Relaxed structures: Ga2SeS

Sheets with different numbers of (0001) layers were taken from layered Ga2SeS, stacked as in the bulk. Each sheet stands free in vacuum, and its atoms and in-plane lattice relaxed.

A sheet of Ga2SeS (P-3m1), 2 layers, relaxed in PBE+D3(BJ) (VASP):
8
Lattice="3.6804 0 0 -1.8402 3.1873 0 0 0 25.5195" pbc="T T F"
Se 1.84 1.062 6.5
Ga 0 2.125 7.725
Ga 0 2.125 10.172
S 1.84 1.062 11.218
S 0 2.125 14.301
Ga 1.84 1.062 15.348
Ga 1.84 1.062 17.795
Se 0 2.125 19.02

A sheet of Ga2SeS (P-3m1), 3 layers, relaxed in PBE+D3(BJ) (VASP):
12
Lattice="3.6801 0 0 -1.84 3.187 0 0 0 33.4181" pbc="T T F"
Se 1.84 1.062 6.504
Ga 0 2.125 7.729
Ga 0 2.125 10.176
S 1.84 1.062 11.223
S 0 2.125 14.3
Ga 1.84 1.062 15.346
Ga 1.84 1.062 17.791
Se 0 2.125 19.013
Se 1.84 1.062 22.192
Ga 0 2.125 23.415
Ga 0 2.125 25.862
S 1.84 1.062 26.913
